Relaxed structures: TaNb

In TaNb, every Ta atom was replaced by Ti, V, Zr or Hf. Each began in the structure of TaNb, and the atoms and the lattice relaxed within its symmetry.

TaNb (Fd-3m), relaxed in PBEsol (our DFT code):
{"group": "Fd-3m", "origin": 2, "cell": {"a": 6.555}, "sites": [["Nb", "8b", 0.125, 0.125, 0.625], ["Ta", "8a", 0.125, 0.125, 0.125]]}

TaNb (Fd-3m), relaxed in BEEF-vdW (VASP):
{"group": "Fd-3m", "origin": 2, "cell": {"a": 6.638}, "sites": [["Nb", "8b", 0.125, 0.125, 0.625], ["Ta", "8a", 0.125, 0.125, 0.125]]}

TaNb (Fd-3m), relaxed in LDA (VASP):
{"group": "Fd-3m", "origin": 2, "cell": {"a": 6.525}, "sites": [["Nb", "8b", 0.125, 0.125, 0.625], ["Ta", "8a", 0.125, 0.125, 0.125]]}

TaNb (Fd-3m), relaxed in AM05 (SIESTA):
{"group": "Fd-3m", "origin": 2, "cell": {"a": 6.555}, "sites": [["Nb", "8b", 0.125, 0.125, 0.625], ["Ta", "8a", 0.125, 0.125, 0.125]]}

TiNb (Fd-3m), relaxed in PBEsol (our DFT code):
{"group": "Fd-3m", "origin": 2, "cell": {"a": 6.479}, "sites": [["Nb", "8b", 0.125, 0.125, 0.625], ["Ti", "8a", 0.125, 0.125, 0.125]]}

TiNb (Fd-3m), relaxed in BEEF-vdW (VASP):
{"group": "Fd-3m", "origin": 2, "cell": {"a": 6.563}, "sites": [["Nb", "8b", 0.125, 0.125, 0.625], ["Ti", "8a", 0.125, 0.125, 0.125]]}

TiNb (Fd-3m), relaxed in AM05 (SIESTA):
{"group": "Fd-3m", "origin": 2, "cell": {"a": 6.492}, "sites": [["Nb", "8b", 0.125, 0.125, 0.625], ["Ti", "8a", 0.125, 0.125, 0.125]]}

VNb (Fd-3m), relaxed in BEEF-vdW (VASP):
{"group": "Fd-3m", "origin": 2, "cell": {"a": 6.337}, "sites": [["Nb", "8b", 0.125, 0.125, 0.625], ["V", "8a", 0.125, 0.125, 0.125]]}

VNb (Fd-3m), relaxed in LDA (VASP):
{"group": "Fd-3m", "origin": 2, "cell": {"a": 6.226}, "sites": [["Nb", "8b", 0.125, 0.125, 0.625], ["V", "8a", 0.125, 0.125, 0.125]]}

VNb (Fd-3m), relaxed in r2SCAN (GPAW):
{"group": "Fd-3m", "origin": 2, "cell": {"a": 6.32}, "sites": [["Nb", "8b", 0.125, 0.125, 0.625], ["V", "8a", 0.125, 0.125, 0.125]]}

VNb (Fd-3m), relaxed in HSE06 (our DFT code) (doubtful: a missing or small moment may come from starting with too little spin, or none):
{"group": "Fd-3m", "origin": 2, "cell": {"a": 6.281}, "sites": [["Nb", "8b", 0.125, 0.125, 0.625], ["V", "8a", 0.125, 0.125, 0.125]]}

VNb (Fd-3m), relaxed in AM05 (SIESTA):
{"group": "Fd-3m", "origin": 2, "cell": {"a": 6.264}, "sites": [["Nb", "8b", 0.125, 0.125, 0.625], ["V", "8a", 0.125, 0.125, 0.125]]}

ZrNb (Fd-3m), relaxed in PBEsol (our DFT code):
{"group": "Fd-3m", "origin": 2, "cell": {"a": 6.772}, "sites": [["Nb", "8b", 0.125, 0.125, 0.625], ["Zr", "8a", 0.125, 0.125, 0.125]]}

ZrNb (Fd-3m), relaxed in BEEF-vdW (VASP):
{"group": "Fd-3m", "origin": 2, "cell": {"a": 6.875}, "sites": [["Nb", "8b", 0.125, 0.125, 0.625], ["Zr", "8a", 0.125, 0.125, 0.125]]}

ZrNb (Fd-3m), relaxed in LDA (VASP):
{"group": "Fd-3m", "origin": 2, "cell": {"a": 6.729}, "sites": [["Nb", "8b", 0.125, 0.125, 0.625], ["Zr", "8a", 0.125, 0.125, 0.125]]}

ZrNb (Fd-3m), relaxed in r2SCAN (GPAW):
{"group": "Fd-3m", "origin": 2, "cell": {"a": 6.854}, "sites": [["Nb", "8b", 0.125, 0.125, 0.625], ["Zr", "8a", 0.125, 0.125, 0.125]]}

ZrNb (Fd-3m), relaxed in HSE06 (our DFT code):
{"group": "Fd-3m", "origin": 2, "cell": {"a": 6.86}, "sites": [["Nb", "8b", 0.125, 0.125, 0.625], ["Zr", "8a", 0.125, 0.125, 0.125]]}

ZrNb (Fd-3m), relaxed in AM05 (SIESTA):
{"group": "Fd-3m", "origin": 2, "cell": {"a": 6.784}, "sites": [["Nb", "8b", 0.125, 0.125, 0.625], ["Zr", "8a", 0.125, 0.125, 0.125]]}

HfNb (Fd-3m), unstable to distortion according to a learned potential, relaxed in PBEsol (our DFT code):
{"group": "Fd-3m", "origin": 2, "cell": {"a": 6.751}, "sites": [["Hf", "8a", 0.125, 0.125, 0.125], ["Nb", "8b", 0.125, 0.125, 0.625]]}

HfNb (Fd-3m), unstable to distortion according to a learned potential, relaxed in BEEF-vdW (VASP):
{"group": "Fd-3m", "origin": 2, "cell": {"a": 6.847}, "sites": [["Hf", "8a", 0.125, 0.125, 0.125], ["Nb", "8b", 0.125, 0.125, 0.625]]}

HfNb (Fd-3m), unstable to distortion according to a learned potential, relaxed in LDA (VASP):
{"group": "Fd-3m", "origin": 2, "cell": {"a": 6.695}, "sites": [["Hf", "8a", 0.125, 0.125, 0.125], ["Nb", "8b", 0.125, 0.125, 0.625]]}

HfNb (Fd-3m), unstable to distortion according to a learned potential, relaxed in AM05 (SIESTA):
{"group": "Fd-3m", "origin": 2, "cell": {"a": 6.757}, "sites": [["Hf", "8a", 0.125, 0.125, 0.125], ["Nb", "8b", 0.125, 0.125, 0.625]]}

VNb (Fd-3m), held on the lattice of TaNb, spin-polarized, relaxed in PBEsol (our DFT code):
{"group": "Fd-3m", "origin": 2, "cell": {"a": 6.555}, "sites": [["Nb", "8b", 0.125, 0.125, 0.625], ["V", "8a", 0.125, 0.125, 0.125]]}

VNb (Fd-3m), held on the lattice of TaNb, spin-polarized, relaxed in BEEF-vdW (VASP) (doubtful):
{"group": "Fd-3m", "origin": 2, "cell": {"a": 6.638}, "sites": [["Nb", "8b", 0.125, 0.125, 0.625], ["V", "8a", 0.125, 0.125, 0.125]]}

VNb (Fd-3m), held on the lattice of TaNb, spin-polarized, relaxed in LDA (VASP):
{"group": "Fd-3m", "origin": 2, "cell": {"a": 6.525}, "sites": [["Nb", "8b", 0.125, 0.125, 0.625], ["V", "8a", 0.125, 0.125, 0.125]]}

VNb (Fd-3m), held on the lattice of TaNb, spin-polarized, relaxed in r2SCAN (GPAW) (doubtful):
{"group": "Fd-3m", "origin": 2, "cell": {"a": 6.612}, "sites": [["Nb", "8b", 0.125, 0.125, 0.625], ["V", "8a", 0.125, 0.125, 0.125]]}

VNb (Fd-3m), held on the lattice of TaNb, spin-polarized, relaxed in HSE06 (our DFT code) (doubtful):
{"group": "Fd-3m", "origin": 2, "cell": {"a": 6.609}, "sites": [["Nb", "8b", 0.125, 0.125, 0.625], ["V", "8a", 0.125, 0.125, 0.125]]}

VNb (Fd-3m), held on the lattice of TaNb, spin-polarized, relaxed in AM05 (SIESTA):
{"group": "Fd-3m", "origin": 2, "cell": {"a": 6.555}, "sites": [["Nb", "8b", 0.125, 0.125, 0.625], ["V", "8a", 0.125, 0.125, 0.125]]}
